Relaxed structures: ZrN

In ZrN, a fraction x of the Zr atoms was replaced by Nb. Every composition used one cell of 8 atoms with 4 of these sites, and the atoms and the lattice relaxed.

ZrN (Fm-3m), relaxed in HSE12s (our DFT code):
{"group": "Fm-3m", "cell": {"a": 4.554}, "sites": [["N", "4b", 0, 0, 0.5], ["Zr", "4a", 0, 0, 0]]}

Zr3NbN4 (Pm-3m), relaxed in HSE06 (our DFT code):
{"group": "Pm-3m", "cell": {"a": 4.517}, "sites": [["N", "1b", 0.5, 0.5, 0.5], ["N", "3d", 0, 0, 0.5], ["Nb", "1a", 0, 0, 0], ["Zr", "3c", 0, 0.5, 0.5]]}

ZrNbN2 (P4/mmm), relaxed in optB88-vdW (VASP) (doubtful: the pseudopotential, basis or grid may have caused an error):
{"group": "P4/mmm", "cell": {"a": 3.198, "c": 4.531}, "sites": [["N", "1b", 0, 0, 0.5], ["N", "1c", 0.5, 0.5, 0], ["Nb", "1a", 0, 0, 0], ["Zr", "1d", 0.5, 0.5, 0.5]]}

ZrNbN2 (P4/mmm), relaxed in TM (VASP):
{"group": "P4/mmm", "cell": {"a": 3.175, "c": 4.495}, "sites": [["N", "1b", 0, 0, 0.5], ["N", "1c", 0.5, 0.5, 0], ["Nb", "1a", 0, 0, 0], ["Zr", "1d", 0.5, 0.5, 0.5]]}

ZrNbN2 (P4/mmm), relaxed in LAK (VASP) (doubtful: the pseudopotential, basis or grid may have caused an error):
{"group": "P4/mmm", "cell": {"a": 3.221, "c": 4.57}, "sites": [["N", "1b", 0, 0, 0.5], ["N", "1c", 0.5, 0.5, 0], ["Nb", "1a", 0, 0, 0], ["Zr", "1d", 0.5, 0.5, 0.5]]}

ZrNbN2 (P4/mmm), relaxed in HSE06 (our DFT code):
{"group": "P4/mmm", "cell": {"a": 3.161, "c": 4.471}, "sites": [["N", "1b", 0, 0, 0.5], ["N", "1c", 0.5, 0.5, 0], ["Nb", "1a", 0, 0, 0], ["Zr", "1d", 0.5, 0.5, 0.5]]}

ZrNbN2 (P4/mmm), relaxed in HSE12s (our DFT code):
{"group": "P4/mmm", "cell": {"a": 3.154, "c": 4.462}, "sites": [["N", "1b", 0, 0, 0.5], ["N", "1c", 0.5, 0.5, 0], ["Nb", "1a", 0, 0, 0], ["Zr", "1d", 0.5, 0.5, 0.5]]}

ZrNb3N4 (Pm-3m), unstable to distortion according to a learned potential, relaxed in HSE06 (our DFT code):
{"group": "Pm-3m", "cell": {"a": 4.424}, "sites": [["N", "1a", 0, 0, 0], ["N", "3c", 0, 0.5, 0.5], ["Nb", "3d", 0, 0, 0.5], ["Zr", "1b", 0.5, 0.5, 0.5]]}

NbN (Fm-3m), relaxed in TM (VASP):
{"group": "Fm-3m", "cell": {"a": 4.403}, "sites": [["N", "4b", 0, 0, 0.5], ["Nb", "4a", 0, 0, 0]]}

NbN (Fm-3m), relaxed in LAK (VASP) (doubtful: the pseudopotential, basis or grid may have caused an error):
{"group": "Fm-3m", "cell": {"a": 4.495}, "sites": [["N", "4b", 0, 0, 0.5], ["Nb", "4a", 0, 0, 0]]}

NbN (Fm-3m), relaxed in HSE12s (our DFT code):
{"group": "Fm-3m", "cell": {"a": 4.368}, "sites": [["N", "4b", 0, 0, 0.5], ["Nb", "4a", 0, 0, 0]]}

NbN (Fm-3m), relaxed in rev-vdW-DF2 (CP2K):
{"group": "Fm-3m", "cell": {"a": 4.41}, "sites": [["N", "4b", 0, 0, 0.5], ["Nb", "4a", 0, 0, 0]]}
